Relaxed structures: Cd3Zn2Se4Te

Hydrostatic pressure was applied to Cd3Zn2Se4Te. The atoms and the lattice relaxed at each pressure.

Cd3Zn2Se4Te (Cm), relaxed in HSE06:
{"group": "Cm", "cell": {"a": 22.136, "b": 4.275, "c": 6.078, "beta": 105.83}, "sites": [["Cd", "2a", 0.2062, 0, 0.2004], ["Cd", "2a", 0.3991, 0, 0.3927], ["Cd", "2a", 0.4951, 0.5, 0.9885], ["Se", "2a", 0.0029, 0.5, 0.7395], ["Se", "2a", 0.2028, 0.5, 0.936], ["Se", "2a", 0.3022, 0, 0.576], ["Se", "2a", 0.3914, 0.5, 0.1268], ["Te", "2a", 0.1003, 0, 0.3716], ["Zn", "2a", 0.1026, 0.5, 0.6272], ["Zn", "2a", 0.2975, 0.5, 0.7913]]}

Cd3Zn2Se4Te (Cm), relaxed in HISS:
{"group": "Cm", "cell": {"a": 22.001, "b": 4.247, "c": 6.044, "beta": 105.84}, "sites": [["Cd", "2a", 0.005, 0, 0.0114], ["Cd", "2a", 0.1009, 0.5, 0.6072], ["Cd", "2a", 0.2938, 0.5, 0.7996], ["Se", "2a", 0.1087, 0, 0.8734], ["Se", "2a", 0.1978, 0.5, 0.424], ["Se", "2a", 0.2972, 0, 0.0642], ["Se", "2a", 0.497, 0, 0.2605], ["Te", "2a", 0.3997, 0.5, 0.6284], ["Zn", "2a", 0.2026, 0, 0.2088], ["Zn", "2a", 0.3974, 0, 0.3725]]}

Cd3Zn2Se4Te (Cm), at 2 GPa, relaxed in HSE06:
{"group": "Cm", "cell": {"a": 21.868, "b": 4.223, "c": 6.009, "beta": 105.82}, "sites": [["Cd", "2a", 0.2064, 0, 0.2007], ["Cd", "2a", 0.3994, 0, 0.3929], ["Cd", "2a", 0.4948, 0.5, 0.9891], ["Se", "2a", 0.0031, 0.5, 0.7398], ["Se", "2a", 0.2028, 0.5, 0.936], ["Se", "2a", 0.3025, 0, 0.5765], ["Se", "2a", 0.3909, 0.5, 0.1263], ["Te", "2a", 0.1003, 0, 0.3714], ["Zn", "2a", 0.1027, 0.5, 0.6279], ["Zn", "2a", 0.2972, 0.5, 0.7894]]}

Cd3Zn2Se4Te (Cm), at 2 GPa, relaxed in PBEsol:
{"group": "Cm", "cell": {"a": 21.632, "b": 4.176, "c": 5.947, "beta": 105.81}, "sites": [["Cd", "2a", 0.2067, 0, 0.2015], ["Cd", "2a", 0.3998, 0, 0.3931], ["Cd", "2a", 0.4944, 0.5, 0.9896], ["Se", "2a", 0.0035, 0.5, 0.7399], ["Se", "2a", 0.2028, 0.5, 0.9353], ["Se", "2a", 0.3028, 0, 0.5779], ["Se", "2a", 0.3902, 0.5, 0.125], ["Te", "2a", 0.1003, 0, 0.3718], ["Zn", "2a", 0.1029, 0.5, 0.6281], ["Zn", "2a", 0.2967, 0.5, 0.7879]]}

Cd3Zn2Se4Te (Cm), at 2 GPa, relaxed in r2SCAN:
{"group": "Cm", "cell": {"a": 21.791, "b": 4.206, "c": 6.001, "beta": 105.82}, "sites": [["Cd", "2a", 0.2068, 0, 0.201], ["Cd", "2a", 0.3997, 0, 0.3935], ["Cd", "2a", 0.4945, 0.5, 0.9896], ["Se", "2a", 0.0036, 0.5, 0.7396], ["Se", "2a", 0.2028, 0.5, 0.9343], ["Se", "2a", 0.3026, 0, 0.5784], ["Se", "2a", 0.3901, 0.5, 0.1249], ["Te", "2a", 0.1003, 0, 0.3721], ["Zn", "2a", 0.1029, 0.5, 0.6278], ["Zn", "2a", 0.2968, 0.5, 0.7887]]}

Cd3Zn2Se4Te (Cm), at 2 GPa, relaxed in HISS:
{"group": "Cm", "cell": {"a": 21.755, "b": 4.198, "c": 5.982, "beta": 105.83}, "sites": [["Cd", "2a", 0.2064, 0, 0.2007], ["Cd", "2a", 0.3994, 0, 0.393], ["Cd", "2a", 0.4948, 0.5, 0.9892], ["Se", "2a", 0.0031, 0.5, 0.7397], ["Se", "2a", 0.2028, 0.5, 0.9357], ["Se", "2a", 0.3024, 0, 0.5765], ["Se", "2a", 0.3908, 0.5, 0.1261], ["Te", "2a", 0.1003, 0, 0.3714], ["Zn", "2a", 0.1027, 0.5, 0.6282], ["Zn", "2a", 0.2972, 0.5, 0.7895]]}

Cd3Zn2Se4Te (Cm), at 4 GPa, relaxed in HSE06:
{"group": "Cm", "cell": {"a": 21.637, "b": 4.177, "c": 5.951, "beta": 105.8}, "sites": [["Cd", "2a", 0.2067, 0, 0.2012], ["Cd", "2a", 0.3999, 0, 0.3931], ["Cd", "2a", 0.4944, 0.5, 0.9898], ["Se", "2a", 0.0032, 0.5, 0.7403], ["Se", "2a", 0.2028, 0.5, 0.936], ["Se", "2a", 0.3028, 0, 0.577], ["Se", "2a", 0.3903, 0.5, 0.1258], ["Te", "2a", 0.1003, 0, 0.371], ["Zn", "2a", 0.1028, 0.5, 0.6284], ["Zn", "2a", 0.2968, 0.5, 0.7874]]}

Cd3Zn2Se4Te (Cm), at 4 GPa, relaxed in PBEsol:
{"group": "Cm", "cell": {"a": 21.412, "b": 4.132, "c": 5.891, "beta": 105.77}, "sites": [["Cd", "2a", 0.207, 0, 0.2021], ["Cd", "2a", 0.4004, 0, 0.3934], ["Cd", "2a", 0.4939, 0.5, 0.9905], ["Se", "2a", 0.0037, 0.5, 0.7408], ["Se", "2a", 0.2028, 0.5, 0.9354], ["Se", "2a", 0.3032, 0, 0.5782], ["Se", "2a", 0.3894, 0.5, 0.1243], ["Te", "2a", 0.1002, 0, 0.3712], ["Zn", "2a", 0.1031, 0.5, 0.6285], ["Zn", "2a", 0.2963, 0.5, 0.7855]]}

Cd3Zn2Se4Te (Cm), at 4 GPa, relaxed in r2SCAN:
{"group": "Cm", "cell": {"a": 21.566, "b": 4.161, "c": 5.945, "beta": 105.78}, "sites": [["Cd", "2a", 0.2071, 0, 0.2015], ["Cd", "2a", 0.4003, 0, 0.3939], ["Cd", "2a", 0.494, 0.5, 0.9905], ["Se", "2a", 0.0038, 0.5, 0.7404], ["Se", "2a", 0.2027, 0.5, 0.9343], ["Se", "2a", 0.303, 0, 0.5787], ["Se", "2a", 0.3894, 0.5, 0.1244], ["Te", "2a", 0.1003, 0, 0.3716], ["Zn", "2a", 0.103, 0.5, 0.6281], ["Zn", "2a", 0.2964, 0.5, 0.7866]]}

Cd3Zn2Se4Te (Cm), at 4 GPa, relaxed in HISS:
{"group": "Cm", "cell": {"a": 21.541, "b": 4.155, "c": 5.928, "beta": 105.81}, "sites": [["Cd", "2a", 0.2067, 0, 0.2011], ["Cd", "2a", 0.3998, 0, 0.3932], ["Cd", "2a", 0.4944, 0.5, 0.9899], ["Se", "2a", 0.0033, 0.5, 0.7401], ["Se", "2a", 0.2029, 0.5, 0.9357], ["Se", "2a", 0.3027, 0, 0.5769], ["Se", "2a", 0.3903, 0.5, 0.1256], ["Te", "2a", 0.1003, 0, 0.3711], ["Zn", "2a", 0.1029, 0.5, 0.6287], ["Zn", "2a", 0.2969, 0.5, 0.7878]]}

Cd3Zn2Se4Te (Cm), at 6 GPa, relaxed in HSE06:
{"group": "Cm", "cell": {"a": 21.432, "b": 4.137, "c": 5.9, "beta": 105.76}, "sites": [["Cd", "2a", 0.207, 0, 0.2017], ["Cd", "2a", 0.4005, 0, 0.3933], ["Cd", "2a", 0.4939, 0.5, 0.9906], ["Se", "2a", 0.0034, 0.5, 0.7411], ["Se", "2a", 0.2028, 0.5, 0.936], ["Se", "2a", 0.3032, 0, 0.5773], ["Se", "2a", 0.3896, 0.5, 0.1252], ["Te", "2a", 0.1002, 0, 0.3706], ["Zn", "2a", 0.103, 0.5, 0.6287], ["Zn", "2a", 0.2964, 0.5, 0.7854]]}

Cd3Zn2Se4Te (Cm), at 6 GPa, relaxed in PBEsol:
{"group": "Cm", "cell": {"a": 21.215, "b": 4.093, "c": 5.842, "beta": 105.72}, "sites": [["Cd", "2a", 0.2075, 0, 0.203], ["Cd", "2a", 0.4013, 0, 0.3937], ["Cd", "2a", 0.4933, 0.5, 0.9916], ["Se", "2a", 0.004, 0.5, 0.7421], ["Se", "2a", 0.2027, 0.5, 0.9355], ["Se", "2a", 0.3038, 0, 0.5784], ["Se", "2a", 0.3884, 0.5, 0.1237], ["Te", "2a", 0.1001, 0, 0.3705], ["Zn", "2a", 0.1032, 0.5, 0.6287], ["Zn", "2a", 0.2957, 0.5, 0.7829]]}

Cd3Zn2Se4Te (Cm), at 6 GPa, relaxed in r2SCAN:
{"group": "Cm", "cell": {"a": 21.366, "b": 4.12, "c": 5.897, "beta": 105.73}, "sites": [["Cd", "2a", 0.0065, 0, 0.0085], ["Cd", "2a", 0.099, 0.5, 0.6056], ["Cd", "2a", 0.2925, 0.5, 0.7979], ["Se", "2a", 0.1114, 0, 0.8761], ["Se", "2a", 0.1966, 0.5, 0.4211], ["Se", "2a", 0.2973, 0, 0.0658], ["Se", "2a", 0.496, 0, 0.2585], ["Te", "2a", 0.3998, 0.5, 0.6291], ["Zn", "2a", 0.204, 0, 0.2157], ["Zn", "2a", 0.3968, 0, 0.3717]]}

Cd3Zn2Se4Te (Cm), at 6 GPa, relaxed in HISS:
{"group": "Cm", "cell": {"a": 21.35, "b": 4.117, "c": 5.881, "beta": 105.78}, "sites": [["Cd", "2a", 0.2069, 0, 0.2015], ["Cd", "2a", 0.4003, 0, 0.3934], ["Cd", "2a", 0.4941, 0.5, 0.9906], ["Se", "2a", 0.0034, 0.5, 0.7407], ["Se", "2a", 0.2029, 0.5, 0.9357], ["Se", "2a", 0.303, 0, 0.5772], ["Se", "2a", 0.3897, 0.5, 0.1251], ["Te", "2a", 0.1002, 0, 0.3707], ["Zn", "2a", 0.103, 0.5, 0.629], ["Zn", "2a", 0.2965, 0.5, 0.786]]}
